Relaxed structures: In3Se2S

In a sheet of In3Se2S, every In atom was replaced by Al or Ga. Each began in the structure of In3Se2S, and the atoms and the in-plane lattice relaxed within its symmetry.

A sheet of In3Se2S, relaxed in r2SCAN (VASP):
12
Lattice="10.5346 0.0001 0 -0.7538 3.9131 0 0 0 18.4168" pbc="T T F"
Se 0.001 0 6.491
S 6.743 1.299 6.674
S 3.04 2.615 6.668
In 2.29 0.441 7.773
In 8.997 1.733 7.776
In 5.27 3.044 7.802
In 2.265 0.436 10.573
In 9.024 1.738 10.574
In 5.272 3.045 10.599
Se 0.003 0.001 11.859
Se 6.778 1.306 11.891
Se 3.006 2.608 11.877

A sheet of Al3Se2S, relaxed in r2SCAN (VASP):
12
Lattice="9.7632 -0.0003 0 -0.6987 3.6273 0 0 0 18.0014" pbc="T T F"
Se 0.002 0 6.54
S 6.241 1.202 6.713
S 2.824 2.425 6.709
Al 2.142 0.413 7.691
Al 8.319 1.602 7.693
Al 4.883 2.822 7.714
Al 2.104 0.405 10.274
Al 8.357 1.61 10.274
Al 4.887 2.822 10.297
Se 0.004 0.001 11.427
Se 6.279 1.21 11.469
Se 2.787 2.418 11.454

A sheet of Al3Se2S, relaxed in PBE (VASP):
12
Lattice="9.8083 -0.0007 0 -0.7021 3.6449 0 0 0 18.0014" pbc="T T F"
Se 0.002 0 6.507
S 6.269 1.208 6.687
S 2.838 2.437 6.684
Al 2.153 0.415 7.687
Al 8.356 1.61 7.688
Al 4.906 2.835 7.709
Al 2.116 0.408 10.277
Al 8.394 1.617 10.276
Al 4.91 2.836 10.3
Se 0.004 0.001 11.455
Se 6.308 1.215 11.5
Se 2.8 2.43 11.484

A sheet of Ga3Se2S, relaxed in r2SCAN (VASP):
12
Lattice="9.8074 0.0008 0 -0.7015 3.6416 0 0 0 17.8502" pbc="T T F"
Se 0 0 6.513
S 6.272 1.208 6.684
S 2.837 2.435 6.677
Ga 2.144 0.413 7.688
Ga 8.363 1.611 7.685
Ga 4.905 2.833 7.719
Ga 2.111 0.407 10.128
Ga 8.399 1.618 10.124
Ga 4.909 2.834 10.159
Se 0.003 0.001 11.298
Se 6.313 1.216 11.34
Se 2.798 2.427 11.325

A sheet of Ga3Se2S, relaxed in PBE (VASP):
12
Lattice="9.9204 0.0002 0 -0.7098 3.6848 0 0 0 17.8502" pbc="T T F"
Se 0 0 6.479
S 2.869 2.463 6.649
S 6.345 1.222 6.653
Ga 2.169 0.418 7.674
Ga 8.46 1.63 7.672
Ga 4.961 2.866 7.698
Ga 2.136 0.411 10.145
Ga 8.494 1.636 10.141
Ga 4.965 2.867 10.167
Se 0.003 0.001 11.333
Se 6.382 1.229 11.371
Se 2.832 2.456 11.358
